Relaxed structures: GeSi3C3Sn

In GeSi3C3Sn, every Si atom was replaced by Nb or Pb. Each began in the structure of GeSi3C3Sn, and the atoms and the lattice relaxed within its symmetry.

GeSi3C3Sn (R3m), relaxed in r2SCAN (our DFT code):
{"group": "R3m", "cell": {"a": 3.37, "c": 34.239}, "sites": [["C", "3a", 0, 0, 0.2428], ["C", "3a", 0, 0, 0.5053], ["C", "3a", 0, 0, 0.9986], ["Ge", "3a", 0, 0, 0.75], ["Si", "3a", 0, 0, 0.1888], ["Si", "3a", 0, 0, 0.4501], ["Si", "3a", 0, 0, 0.6808], ["Sn", "3a", 0, 0, 0.9336]]}

GeSi3C3Sn (R3m), relaxed in LDA (VASP):
{"group": "R3m", "cell": {"a": 3.326, "c": 34.455}, "sites": [["C", "3a", 0, 0, 0.0016], ["C", "3a", 0, 0, 0.4941], ["C", "3a", 0, 0, 0.7575], ["Ge", "3a", 0, 0, 0.2511], ["Si", "3a", 0, 0, 0.3202], ["Si", "3a", 0, 0, 0.5485], ["Si", "3a", 0, 0, 0.8108], ["Sn", "3a", 0, 0, 0.0662]]}

GeSi3C3Sn (R3m), relaxed in r2SCAN+SOC (our DFT code):
{"group": "R3m", "cell": {"a": 3.37, "c": 34.228}, "sites": [["C", "3a", 0, 0, 0.2428], ["C", "3a", 0, 0, 0.5053], ["C", "3a", 0, 0, 0.9986], ["Ge", "3a", 0, 0, 0.75], ["Si", "3a", 0, 0, 0.1888], ["Si", "3a", 0, 0, 0.45], ["Si", "3a", 0, 0, 0.6808], ["Sn", "3a", 0, 0, 0.9336]]}

GeSi3C3Sn (R3m), relaxed in OFR2 (VASP):
{"group": "R3m", "cell": {"a": 3.369, "c": 34.308}, "sites": [["C", "3a", 0, 0, 0.2429], ["C", "3a", 0, 0, 0.5054], ["C", "3a", 0, 0, 0.9987], ["Ge", "3a", 0, 0, 0.7497], ["Si", "3a", 0, 0, 0.1888], ["Si", "3a", 0, 0, 0.4501], ["Si", "3a", 0, 0, 0.6807], ["Sn", "3a", 0, 0, 0.9337]]}

GeSi3C3Sn (R3m), relaxed in HSE06 (our DFT code):
{"group": "R3m", "cell": {"a": 3.364, "c": 34.161}, "sites": [["C", "3a", 0, 0, 0.0017], ["C", "3a", 0, 0, 0.4945], ["C", "3a", 0, 0, 0.757], ["Ge", "3a", 0, 0, 0.25], ["Si", "3a", 0, 0, 0.3193], ["Si", "3a", 0, 0, 0.5498], ["Si", "3a", 0, 0, 0.8112], ["Sn", "3a", 0, 0, 0.0665]]}

GeNb3C3Sn (R3m), unstable to distortion according to a learned potential, relaxed in PBEsol (our DFT code):
{"group": "R3m", "cell": {"a": 3.356, "c": 39.618}, "sites": [["C", "3a", 0, 0, 0.0089], ["C", "3a", 0, 0, 0.4904], ["C", "3a", 0, 0, 0.7541], ["Ge", "3a", 0, 0, 0.2579], ["Nb", "3a", 0, 0, 0.3236], ["Nb", "3a", 0, 0, 0.5415], ["Nb", "3a", 0, 0, 0.8074], ["Sn", "3a", 0, 0, 0.0662]]}

GeNb3C3Sn (R3m), unstable to distortion according to a learned potential, relaxed in HSE06 (our DFT code):
{"group": "R3m", "cell": {"a": 3.362, "c": 39.753}, "sites": [["C", "3a", 0, 0, 0.2464], ["C", "3a", 0, 0, 0.51], ["C", "3a", 0, 0, 0.9906], ["Ge", "3a", 0, 0, 0.7419], ["Nb", "3a", 0, 0, 0.1927], ["Nb", "3a", 0, 0, 0.4593], ["Nb", "3a", 0, 0, 0.6757], ["Sn", "3a", 0, 0, 0.9333]]}

GePb3C3Sn (R3m), unstable to distortion according to a learned potential, relaxed in r2SCAN (our DFT code):
{"group": "R3m", "cell": {"a": 3.584, "c": 46.13}, "sites": [["C", "3a", 0, 0, 0.2522], ["C", "3a", 0, 0, 0.5164], ["C", "3a", 0, 0, 0.9811], ["Ge", "3a", 0, 0, 0.7294], ["Pb", "3a", 0, 0, 0.2019], ["Pb", "3a", 0, 0, 0.4659], ["Pb", "3a", 0, 0, 0.6686], ["Sn", "3a", 0, 0, 0.9344]]}

GePb3C3Sn (R3m), unstable to distortion according to a learned potential, relaxed in PBEsol (our DFT code):
{"group": "R3m", "cell": {"a": 3.591, "c": 44.099}, "sites": [["C", "3a", 0, 0, 0.2519], ["C", "3a", 0, 0, 0.5139], ["C", "3a", 0, 0, 0.9834], ["Ge", "3a", 0, 0, 0.735], ["Pb", "3a", 0, 0, 0.1994], ["Pb", "3a", 0, 0, 0.4608], ["Pb", "3a", 0, 0, 0.6709], ["Sn", "3a", 0, 0, 0.9345]]}

GePb3C3Sn (R3m), unstable to distortion according to a learned potential, relaxed in LDA (VASP):
{"group": "R3m", "cell": {"a": 3.59, "c": 43.895}, "sites": [["C", "3a", 0, 0, 0.0164], ["C", "3a", 0, 0, 0.4867], ["C", "3a", 0, 0, 0.7479], ["Ge", "3a", 0, 0, 0.2643], ["Pb", "3a", 0, 0, 0.3286], ["Pb", "3a", 0, 0, 0.54], ["Pb", "3a", 0, 0, 0.8008], ["Sn", "3a", 0, 0, 0.0654]]}

GePb3C3Sn (R3m), unstable to distortion according to a learned potential, relaxed in r2SCAN+SOC (our DFT code):
{"group": "R3m", "cell": {"a": 3.58, "c": 46.171}, "sites": [["C", "3a", 0, 0, 0.0191], ["C", "3a", 0, 0, 0.4832], ["C", "3a", 0, 0, 0.748], ["Ge", "3a", 0, 0, 0.2712], ["Pb", "3a", 0, 0, 0.3316], ["Pb", "3a", 0, 0, 0.5334], ["Pb", "3a", 0, 0, 0.7979], ["Sn", "3a", 0, 0, 0.0657]]}

GePb3C3Sn (R3m), unstable to distortion according to a learned potential, relaxed in OFR2 (VASP):
{"group": "R3m", "cell": {"a": 3.596, "c": 44.385}, "sites": [["C", "3a", 0, 0, 0.2521], ["C", "3a", 0, 0, 0.5139], ["C", "3a", 0, 0, 0.9834], ["Ge", "3a", 0, 0, 0.7343], ["Pb", "3a", 0, 0, 0.1997], ["Pb", "3a", 0, 0, 0.4609], ["Pb", "3a", 0, 0, 0.671], ["Sn", "3a", 0, 0, 0.9347]]}

GePb3C3Sn (R3m), unstable to distortion according to a learned potential, relaxed in HSE06 (our DFT code):
{"group": "R3m", "cell": {"a": 3.566, "c": 46.621}, "sites": [["C", "3a", 0, 0, 0.252], ["C", "3a", 0, 0, 0.5179], ["C", "3a", 0, 0, 0.9802], ["Ge", "3a", 0, 0, 0.727], ["Pb", "3a", 0, 0, 0.2029], ["Pb", "3a", 0, 0, 0.4687], ["Pb", "3a", 0, 0, 0.6671], ["Sn", "3a", 0, 0, 0.9342]]}
